Computed properties of LiCa2Mg2B3N6 (Fmmm)

LiCa2Mg2B3N6 was modelled from LiCa4B3N6 (Im-3m) by replacing 50% of the Ca by Mg in an ordered pattern.

The geometry is from r2SCAN (our DFT code, 500 eV cutoff) under symmetry constraints. Single-point runs followed with the hybrid HSE06@PBE (GPAW). Values from PBEsol (our DFT code) and the machine-learned potential PET-OMat-S follow a separate relaxation.

Computing times, on virtual CPUs of a shared Intel Xeon (Granite Rapids) server
Method | k-points | One run
r2SCAN (our DFT code) | 5×5×5 | 25 s on 1 CPU
PBEsol (our DFT code) | 5×5×5 | 17 s on 1 CPU
r2SCAN (our DFT code, second run) | 5×5×5 | 21 s on 1 CPU
HSE06@PBE (GPAW) | 3×3×3 | not given
PET-OMat-S | n/a | under 1 s on 1 CPU
One run is the wall time to compute the 14-atom cell from scratch, at fixed geometry with those k-points, plus any analysis of its bands, orbitals and charges, which differs between methods.

Band gap (eV): r2SCAN gives 2.55, HSE06@PBE gives 3.23, PBEsol gives 1.97
Formation energy (eV/atom): r2SCAN gives −1.143, PBEsol gives −1.021, PET-OMat-S gives −1.021
Volume per atom (Å³): r2SCAN gives 11.30, PBEsol gives 11.18, PET-OMat-S gives 11.52
Mean static permittivity: r2SCAN gives 16.6, PBEsol gives 17.3
Bulk modulus (GPa): PBEsol gives 99, PET-OMat-S gives 92
Harmonic-mean electron mass (m_e): r2SCAN gives 0.400, PBEsol gives 0.378
Harmonic-mean hole mass (m_e): r2SCAN gives 0.82, PBEsol gives 0.79

In r2SCAN the gap is indirect; the valence edge is mainly N p; the conduction edge is mainly Ca s and N s.

At 0 K, r2SCAN finds no imaginary vibration at the zone centre.

The crystal is orthorhombic (Fmmm). Its primitive cell in fractional coordinates:
a, b, c = 6.128, 6.128, 5.693 Å; α, β, γ = 109.68°, 109.68°, 111.97°
Li 0 0 0
B 0.5 0 0.5
B 0 0.5 0.5
B 0.5 0.5 0
N 0.3067 0.3067 0
N 0.6933 0.6933 0
N 0.3122 0.0322 0.3444
N 0.9678 0.6878 0.6556
N 0.0322 0.3122 0.3444
N 0.6878 0.9678 0.6556
Mg 0.5 0.5 0.5
Mg 0 0 0.5
Ca 0 0.5 0
Ca 0.5 0 0

Mg has 6 N at 2.31 to 2.34 Å.